Relaxed structures: InVO4

In InVO4, one V atom in 4 (site 1 of 2) was replaced by Ge or Ir. All runs used one cell of 24 atoms, in which the atoms and the lattice relaxed.

InVO4 (C2/m), relaxed in HISS:
{"group": "C2/m", "cell": {"a": 10.232, "b": 9.366, "c": 7.003, "beta": 104.8}, "sites": [["In", "4g", 0, 0.1879, 0], ["In", "4i", 0.2103, 0, 0.3691], ["O", "4i", 0.1419, 0, 0.0394], ["O", "4i", 0.2087, 0, 0.6642], ["O", "8j", 0.0476, 0.1563, 0.3134], ["O", "8j", 0.1313, 0.3504, 0.6047], ["O", "8j", 0.1398, 0.3526, 0.0271], ["V", "4h", 0, 0.2531, 0.5], ["V", "4i", 0.2261, 0.5, 0.0942]]}

Ge substituting for V (site 1 of 2) in InVO4 (C2/m), 1 in 4, spin-polarized, relaxed in HSE06:
24
Lattice="5.1578 -4.7197 0.012 5.1578 4.7197 0.012 -1.8008 0 6.8069" pbc="T T T"
In 5.158 -2.938 0.012
In 5.158 2.944 0.012
O 6.551 1.39 0.179
O 6.552 -1.396 0.261
O 1.387 -0.005 0.274
V 7.326 0.008 0.654
O 5.105 -3.265 2.148
O 5.096 3.22 2.155
O 7.586 0.059 2.297
In 1.486 0.001 2.528
O 3.124 -1.348 2.607
O 3.104 1.382 2.695
Ge 4.257 -2.402 3.415
V 4.257 2.305 3.415
O 5.411 1.382 4.136
O 5.391 -1.348 4.224
In 7.029 0.001 4.303
O 0.929 0.059 4.534
O 3.41 -3.265 4.683
O 3.419 3.22 4.676
V 1.189 0.008 6.177
O 1.963 -1.396 6.57
O 7.127 -0.005 6.556
O 1.964 1.39 6.652

Ge substituting for V (site 1 of 2) in InVO4 (C2/m), 1 in 4, spin-polarized, relaxed in PBEsol:
24
Lattice="5.2021 -4.6707 0.0221 5.2021 4.6707 0.0221 -1.803 0 6.8239" pbc="T T T"
In 5.202 -2.907 0.022
In 5.202 2.919 0.022
O 6.618 1.398 0.174
O 6.62 -1.396 0.275
O 1.379 -0.006 0.285
V 7.413 0.013 0.659
O 5.161 -3.199 2.173
O 5.127 3.172 2.176
O 7.686 0.058 2.312
In 1.473 -0.011 2.549
O 3.11 -1.331 2.565
O 3.148 1.309 2.694
Ge 4.301 -2.279 3.434
V 4.301 2.254 3.434
O 5.453 1.309 4.174
O 5.491 -1.331 4.303
In 7.129 -0.011 4.319
O 0.915 0.058 4.556
O 3.44 -3.199 4.695
O 3.474 3.172 4.692
V 1.188 0.013 6.209
O 1.981 -1.396 6.593
O 7.222 -0.006 6.583
O 1.983 1.398 6.694

Ge substituting for V (site 1 of 2) in InVO4 (C2/m), 1 in 4, spin-polarized, relaxed in r2SCAN:
24
Lattice="5.1889 -4.6873 0.0208 5.1889 4.6873 0.0208 -1.8001 0 6.8196" pbc="T T T"
In 5.189 -2.916 0.021
In 5.189 2.928 0.021
O 6.601 1.403 0.19
O 6.6 -1.398 0.272
O 1.382 -0.003 0.28
V 7.388 0.012 0.666
O 5.134 -3.22 2.166
O 5.118 3.191 2.17
O 7.664 0.052 2.319
In 1.475 -0.001 2.537
O 3.1 -1.349 2.6
O 3.13 1.334 2.694
Ge 4.289 -2.324 3.431
V 4.289 2.272 3.431
O 5.447 1.334 4.167
O 5.478 -1.349 4.261
In 7.102 -0.001 4.324
O 0.914 0.052 4.542
O 3.444 -3.22 4.695
O 3.46 3.191 4.691
V 1.19 0.012 6.195
O 1.977 -1.398 6.589
O 7.196 -0.003 6.581
O 1.977 1.403 6.671

Ge substituting for V (site 1 of 2) in InVO4 (C2/m), 1 in 4, spin-polarized, relaxed in HISS:
24
Lattice="5.1135 -4.7058 -0.0024 5.1135 4.7058 -0.0024 -1.8042 0 6.7638" pbc="T T T"
In 5.114 -2.931 -0.002
In 5.114 2.935 -0.002
O 6.492 -1.389 0.238
O 6.493 1.383 0.166
O 1.38 -0.005 0.266
V 7.26 0.007 0.633
O 5.054 -3.268 2.114
O 5.052 3.217 2.122
O 7.516 0.057 2.268
In 1.48 0.003 2.501
O 3.098 -1.35 2.605
O 3.064 1.4 2.666
Ge 4.211 -2.429 3.38
V 4.211 2.315 3.38
O 5.359 1.4 4.093
O 5.325 -1.35 4.154
In 6.943 0.003 4.258
O 0.907 0.057 4.491
O 3.369 -3.268 4.645
O 3.371 3.217 4.637
V 1.163 0.007 6.126
O 1.93 -1.389 6.521
O 7.042 -0.005 6.493
O 1.93 1.383 6.593

Ir substituting for V (site 1 of 2) in InVO4 (C2/m), 1 in 4, spin-polarized, relaxed in HSE06:
24
Lattice="5.2763 -4.5604 -0.02 5.2763 4.5604 -0.02 -1.8846 0 6.9219" pbc="T T T"
In 5.276 -2.77 -0.02
O 6.707 -1.243 0.027
In 5.276 2.883 -0.02
O 1.415 0.027 0.228
O 6.755 1.451 0.225
V 7.523 0.042 0.631
O 5.482 -2.917 2.053
O 5.162 3.14 2.172
O 7.68 -0.098 2.295
O 2.935 -1.676 2.531
In 1.516 -0.014 2.55
O 3.205 1.252 2.723
Ir 4.334 -2.261 3.441
V 4.334 2.218 3.441
O 5.463 1.252 4.159
In 7.152 -0.014 4.332
O 5.733 -1.676 4.351
O 0.988 -0.098 4.587
O 3.506 3.14 4.71
O 3.186 -2.917 4.829
V 1.145 0.042 6.251
O 7.253 0.027 6.654
O 1.913 1.451 6.657
O 1.961 -1.243 6.855

Ir substituting for V (site 1 of 2) in InVO4 (C2/m), 1 in 4, spin-polarized, relaxed in PBEsol:
24
Lattice="5.2946 -4.5222 -0.0168 5.2946 4.5222 -0.0168 -1.8868 0 6.9307" pbc="T T T"
In 5.295 -2.742 -0.017
O 6.731 -1.225 0.002
In 5.295 2.865 -0.017
O 1.413 0.038 0.221
O 6.8 1.477 0.264
V 7.563 0.045 0.653
O 5.549 -2.844 2.067
O 5.184 3.129 2.169
O 7.71 -0.146 2.327
O 2.966 -1.71 2.468
In 1.547 -0.031 2.54
O 3.226 1.234 2.703
Ir 4.351 -2.272 3.449
V 4.351 2.212 3.449
O 5.476 1.234 4.194
O 5.736 -1.71 4.429
In 7.155 -0.031 4.357
O 0.992 -0.146 4.571
O 3.518 3.129 4.729
O 3.153 -2.844 4.83
V 1.14 0.045 6.244
O 1.902 1.477 6.633
O 7.29 0.038 6.676
O 1.972 -1.225 6.895

Ir substituting for V (site 1 of 2) in InVO4 (C2/m), 1 in 4, spin-polarized, relaxed in r2SCAN:
24
Lattice="5.2936 -4.5334 -0.0203 5.2936 4.5334 -0.0203 -1.8911 0 6.9321" pbc="T T T"
In 5.294 -2.749 -0.02
O 6.727 -1.229 -0.008
In 5.294 2.872 -0.02
O 1.415 0.037 0.221
O 6.794 1.476 0.251
V 7.555 0.043 0.641
O 5.53 -2.873 2.058
O 5.181 3.136 2.167
O 7.707 -0.14 2.315
O 2.942 -1.702 2.5
In 1.54 -0.024 2.544
O 3.22 1.24 2.704
Ir 4.348 -2.267 3.446
V 4.348 2.216 3.446
O 5.476 1.24 4.187
In 7.157 -0.024 4.348
O 5.754 -1.702 4.391
O 0.989 -0.14 4.577
O 3.515 3.136 4.724
O 3.166 -2.873 4.833
V 1.141 0.043 6.251
O 1.902 1.476 6.64
O 7.281 0.037 6.67
O 1.969 -1.229 6.899

Ir substituting for V (site 1 of 2) in InVO4 (C2/m), 1 in 4, spin-polarized, relaxed in HISS:
24
Lattice="5.2458 -4.5359 -0.0317 5.2458 4.5359 -0.0317 -1.8892 0 6.881" pbc="T T T"
In 5.246 -2.755 -0.032
O 6.673 -1.242 0.026
In 5.246 2.864 -0.032
O 1.406 0.026 0.225
O 6.714 1.434 0.203
V 7.484 0.042 0.611
O 5.428 -2.918 2.026
O 5.126 3.119 2.142
O 7.646 -0.082 2.268
O 2.909 -1.651 2.521
In 1.499 -0.014 2.528
O 3.175 1.25 2.705
Ir 4.301 -2.248 3.409
V 4.301 2.209 3.409
O 5.428 1.25 4.112
O 5.693 -1.651 4.297
In 7.104 -0.014 4.29
O 0.956 -0.082 4.549
O 3.477 3.119 4.676
O 3.174 -2.918 4.792
V 1.118 0.042 6.206
O 7.196 0.026 6.592
O 1.889 1.434 6.615
O 1.929 -1.242 6.791
